Crystal record: Rb2SnBrI3 (Immm)

Rb2SnBrI3 was built from Cs2SnBrI3 (Immm) by replacing Cs by Rb.

r2SCAN: meta-GGA DFT (our DFT code), gave the structure
G0W0@HSE06: many-body GW (VASP), at the r2SCAN geometry
PBEsol: plane-wave DFT (our DFT code), relaxed for itself

Computing times, on virtual CPUs of a shared AMD EPYC server
Method | k-points | One run
r2SCAN (our DFT code) | 5×5×5 | 73 s on 1 CPU
PBEsol (our DFT code) | 5×5×5 | 36 s on 1 CPU
r2SCAN+D3(BJ)-ATM (our DFT code) | 5×5×5 | 34 s on 1 CPU
HSE06 (VASP) | 3×3×3 | not given
DD-r2SCANH+SOC (our DFT code) | 3×3×3 | 3.1 min on 6 CPUs
G0W0@HSE06 (VASP) | 2×2×2 | not given
evGW@r2SCAN (VASP) | 2×2×2 | not given
One run is the wall time to compute the 7-atom cell from scratch, at fixed geometry with those k-points, plus any analysis of its bands, orbitals and charges, which differs between methods. One run of DD-r2SCANH+SOC (our DFT code) leaves out the run for its permittivity.

A machine-learned potential finds that this structure, once disturbed, distorts and gains at least 19 meV per atom. The G0W0@HSE06 gap is rough, as its basis and k-mesh aren't fully converged. Spin-orbit coupling is left out of the properties listed below, though the crystal holds I. The formation energy's elemental references include the Br2 molecule and the I2 molecule.

Orthorhombic, Immm (No. 71), with a = 5.774 Å, b = 6.118 Å, c = 18.733 Å
Br 2b (1/2, 0, 0)
Sn 2a (0, 0, 0)
I 2d (0, 1/2, 0), 4i (0, 0, 0.1688)
Rb 4i (0, 0, 0.3631)

Rb has 7 I at 3.64 to 4.25 Å; Sn has 2 Br at 2.89 and 4 I at 3.06 to 3.16 Å.

Band gap (eV): r2SCAN gives 1.06, G0W0@HSE06 gives 2.05, PBEsol gives 0.76
Formation energy (eV/atom): r2SCAN gives −1.402, PBEsol gives −1.286
Volume per atom (Å³): r2SCAN gives 47.27, PBEsol gives 45.48
Harmonic-mean electron mass (m_e): r2SCAN gives 0.142, PBEsol gives 0.122
Harmonic-mean hole mass (m_e): r2SCAN gives 0.13, PBEsol gives 0.11
Highest TO phonon at Γ (cm⁻¹): r2SCAN gives 97, PBEsol gives 115

In r2SCAN the gap is direct; the valence edge is mainly I p, Sn s and Br p; the conduction edge is mainly Sn p. evGW@r2SCAN tends to overestimate gaps. The self-consistent evGW@r2SCAN in the program VASP gives a band gap of 2.10 eV.

At 0 K, r2SCAN finds a vibration that is very soft or unstable.